Relaxed structures: LiAgCl2

A uniaxial stress strained LiAgCl2 along [1-100]. Positive strain is tensile. Indices refer to the conventional cell of the ordered crystal (R-3m). On the cubic axes of the simpler crystal in which Li and Ag aren't told apart, [1-100] is of the type <211>. The atoms and the rest of the lattice relaxed, so that the only stress is the imposed one.

LiAgCl2 (R-3m), -1.6% uniaxial strain along [1-100], relaxed in PBEsol (VASP):
{"group": "C2/m", "cell": {"a": 6.341, "b": 3.74, "c": 6.562, "beta": 109.3}, "sites": [["Ag", "2a", 0, 0, 0], ["Cl", "4i", 0.2459, 0, 0.7289], ["Li", "2d", 0, 0.5, 0.5]]}

LiAgCl2 (R-3m), -0.8% uniaxial strain along [1-100], relaxed in PBEsol (VASP):
{"group": "C2/m", "cell": {"a": 6.393, "b": 3.73, "c": 6.541, "beta": 109.27}, "sites": [["Ag", "2a", 0, 0, 0], ["Cl", "4i", 0.2446, 0, 0.7292], ["Li", "2d", 0, 0.5, 0.5]]}

LiAgCl2 (R-3m), +0.8% uniaxial strain along [1-100], relaxed in PBEsol (VASP):
{"group": "C2/m", "cell": {"a": 6.496, "b": 3.711, "c": 6.499, "beta": 109.23}, "sites": [["Ag", "2a", 0, 0, 0], ["Cl", "4i", 0.2417, 0, 0.7298], ["Li", "2d", 0, 0.5, 0.5]]}

LiAgCl2 (R-3m), +1.6% uniaxial strain along [1-100], relaxed in PBEsol (VASP):
{"group": "C2/m", "cell": {"a": 6.547, "b": 3.7, "c": 6.48, "beta": 109.24}, "sites": [["Ag", "2a", 0, 0, 0], ["Cl", "4i", 0.2401, 0, 0.7301], ["Li", "2d", 0, 0.5, 0.5]]}

LiAgCl2 (R-3m), +1.6% uniaxial strain along [1-100], other dimensions held, relaxed in PBEsol (VASP):
{"group": "C2/m", "cell": {"a": 6.547, "b": 3.721, "c": 6.531, "beta": 109.52}, "sites": [["Ag", "2a", 0, 0, 0], ["Cl", "4i", 0.242, 0, 0.7308], ["Li", "2d", 0, 0.5, 0.5]]}
